Relaxed structures: VAu3

In VAu3, a fraction x of the V atoms was replaced by Nb. Every composition used one cell of 12 atoms with 3 of these sites, and the atoms and the lattice relaxed.

VAu3 (R-3m), spin-polarized, relaxed in PBEsol:
{"group": "R-3m", "cell": {"a": 5.731, "c": 7.001}, "sites": [["Au", "9e", 0, 0.5, 0], ["V", "3a", 0, 0, 0]]}

VAu3 (R-3m), spin-polarized, relaxed in r2SCAN:
{"group": "R-3m", "cell": {"a": 5.79, "c": 7.08}, "sites": [["Au", "9e", 0, 0.5, 0], ["V", "3a", 0, 0, 0]]}

VAu3 (R-3m), spin-polarized, relaxed in HSE06:
{"group": "R-3m", "cell": {"a": 5.828, "c": 7.134}, "sites": [["Au", "9e", 0, 0.5, 0], ["V", "3a", 0, 0, 0]]}

VAu3 (R-3m), spin-polarized, relaxed in HSEsol:
{"group": "R-3m", "cell": {"a": 5.764, "c": 7.039}, "sites": [["Au", "9e", 0, 0.5, 0], ["V", "3a", 0, 0, 0]]}

NbV2Au9 (P-3m1), spin-polarized, relaxed in r2SCAN:
{"group": "P-3m1", "cell": {"a": 5.826, "c": 7.127}, "sites": [["Au", "3e", 0, 0.5, 0], ["Au", "6i", 0.1672, 0.3345, 0.3352], ["Nb", "1a", 0, 0, 0], ["V", "2d", "1/3", "2/3", 0.6708]]}

NbV2Au9 (P-3m1), spin-polarized, relaxed in HSE06:
{"group": "P-3m1", "cell": {"a": 5.86, "c": 7.178}, "sites": [["Au", "3e", 0, 0.5, 0], ["Au", "6i", 0.1666, 0.3333, 0.3333], ["Nb", "1a", 0, 0, 0], ["V", "2d", "1/3", "2/3", 0.6659]]}

NbV2Au9 (P-3m1), spin-polarized, relaxed in HSEsol:
{"group": "P-3m1", "cell": {"a": 5.79, "c": 7.102}, "sites": [["Au", "3e", 0, 0.5, 0], ["Au", "6i", 0.1667, 0.3334, 0.3337], ["Nb", "1a", 0, 0, 0], ["V", "2d", "1/3", "2/3", 0.6662]]}

Nb2VAu9 (P-3m1), spin-polarized, relaxed in r2SCAN:
{"group": "P-3m1", "cell": {"a": 5.857, "c": 7.179}, "sites": [["Au", "3e", 0, 0.5, 0], ["Au", "6i", 0.1659, 0.3317, 0.3307], ["Nb", "2d", "1/3", "2/3", 0.6599], ["V", "1a", 0, 0, 0]]}

Nb2VAu9 (P-3m1), spin-polarized, relaxed in HSEsol (doubtful):
{"group": "P-3m1", "cell": {"a": 5.803, "c": 7.127}, "sites": [["Au", "3e", 0, 0.5, 0], ["Au", "6i", 0.1659, 0.3318, 0.3303], ["Nb", "2d", "1/3", "2/3", 0.6584], ["V", "1a", 0, 0, 0]]}

NbAu3 (R-3m), relaxed in PBEsol (doubtful):
{"group": "R-3m", "cell": {"a": 5.819, "c": 7.108}, "sites": [["Au", "9e", 0, 0.5, 0], ["Nb", "3a", 0, 0, 0]]}
